Relaxed structures: Mg4ZnGa

A uniaxial stress strained Mg4ZnGa along [100]. Positive strain is tensile. The atoms and the rest of the lattice relaxed, so that the only stress is the imposed one.

Mg4ZnGa (P4/mmm), relaxed in r2SCAN (VASP):
{"group": "P4/mmm", "cell": {"a": 3.252, "c": 11.036}, "sites": [["Ga", "1d", 0.5, 0.5, 0.5], ["Mg", "2g", 0, 0, 0.3458], ["Mg", "2h", 0.5, 0.5, 0.1488], ["Zn", "1a", 0, 0, 0]]}

Mg4ZnGa (P4/mmm), relaxed in PBEsol (VASP):
{"group": "P4/mmm", "cell": {"a": 3.239, "c": 11.156}, "sites": [["Ga", "1d", 0.5, 0.5, 0.5], ["Mg", "2g", 0, 0, 0.3439], ["Mg", "2h", 0.5, 0.5, 0.1482], ["Zn", "1a", 0, 0, 0]]}

Mg4ZnGa (P4/mmm), -1.5% uniaxial strain along [100], relaxed in r2SCAN (VASP) (doubtful):
{"group": "Pmmm", "cell": {"a": 3.204, "b": 3.26, "c": 11.141}, "sites": [["Ga", "1h", 0.5, 0.5, 0.5], ["Mg", "2q", 0, 0, 0.3447], ["Mg", "2t", 0.5, 0.5, 0.148], ["Zn", "1a", 0, 0, 0]]}

Mg4ZnGa (P4/mmm), -1.5% uniaxial strain along [100], relaxed in PBEsol (VASP):
{"group": "Pmmm", "cell": {"a": 3.19, "b": 3.239, "c": 11.324}, "sites": [["Ga", "1h", 0.5, 0.5, 0.5], ["Mg", "2q", 0, 0, 0.3425], ["Mg", "2t", 0.5, 0.5, 0.1475], ["Zn", "1a", 0, 0, 0]]}

Mg4ZnGa (P4/mmm), +1.5% uniaxial strain along [100], relaxed in r2SCAN (VASP):
{"group": "Pmmm", "cell": {"a": 3.251, "b": 3.301, "c": 10.939}, "sites": [["Ga", "1h", 0.5, 0.5, 0.5], ["Mg", "2q", 0, 0, 0.3459], ["Mg", "2t", 0.5, 0.5, 0.1493], ["Zn", "1a", 0, 0, 0]]}

Mg4ZnGa (P4/mmm), +1.5% uniaxial strain along [100], relaxed in PBEsol (VASP):
{"group": "Pmmm", "cell": {"a": 3.228, "b": 3.287, "c": 11.08}, "sites": [["Ga", "1h", 0.5, 0.5, 0.5], ["Mg", "2q", 0, 0, 0.3442], ["Mg", "2t", 0.5, 0.5, 0.1485], ["Zn", "1a", 0, 0, 0]]}

Mg4ZnGa (P4/mmm), +3% uniaxial strain along [100], relaxed in r2SCAN (VASP):
{"group": "Pmmm", "cell": {"a": 3.262, "b": 3.35, "c": 10.792}, "sites": [["Ga", "1h", 0.5, 0.5, 0.5], ["Mg", "2q", 0, 0, 0.3451], ["Mg", "2t", 0.5, 0.5, 0.1495], ["Zn", "1a", 0, 0, 0]]}

Mg4ZnGa (P4/mmm), +3% uniaxial strain along [100], relaxed in PBEsol (VASP):
{"group": "Pmmm", "cell": {"a": 3.209, "b": 3.335, "c": 11.032}, "sites": [["Ga", "1h", 0.5, 0.5, 0.5], ["Mg", "2q", 0, 0, 0.3439], ["Mg", "2t", 0.5, 0.5, 0.1486], ["Zn", "1a", 0, 0, 0]]}

Mg4ZnGa (P4/mmm), +3% uniaxial strain along [100], other dimensions held, relaxed in r2SCAN (VASP):
{"group": "Pmmm", "cell": {"a": 3.252, "b": 3.35, "c": 11.036}, "sites": [["Ga", "1h", 0.5, 0.5, 0.5], ["Mg", "2q", 0, 0, 0.3461], ["Mg", "2t", 0.5, 0.5, 0.1489], ["Zn", "1a", 0, 0, 0]]}

Mg4ZnGa (P4/mmm), +3% uniaxial strain along [100], other dimensions held, relaxed in PBEsol (VASP):
{"group": "Pmmm", "cell": {"a": 3.238, "b": 3.335, "c": 11.16}, "sites": [["Ga", "1h", 0.5, 0.5, 0.5], ["Mg", "2q", 0, 0, 0.3444], ["Mg", "2t", 0.5, 0.5, 0.1482], ["Zn", "1a", 0, 0, 0]]}
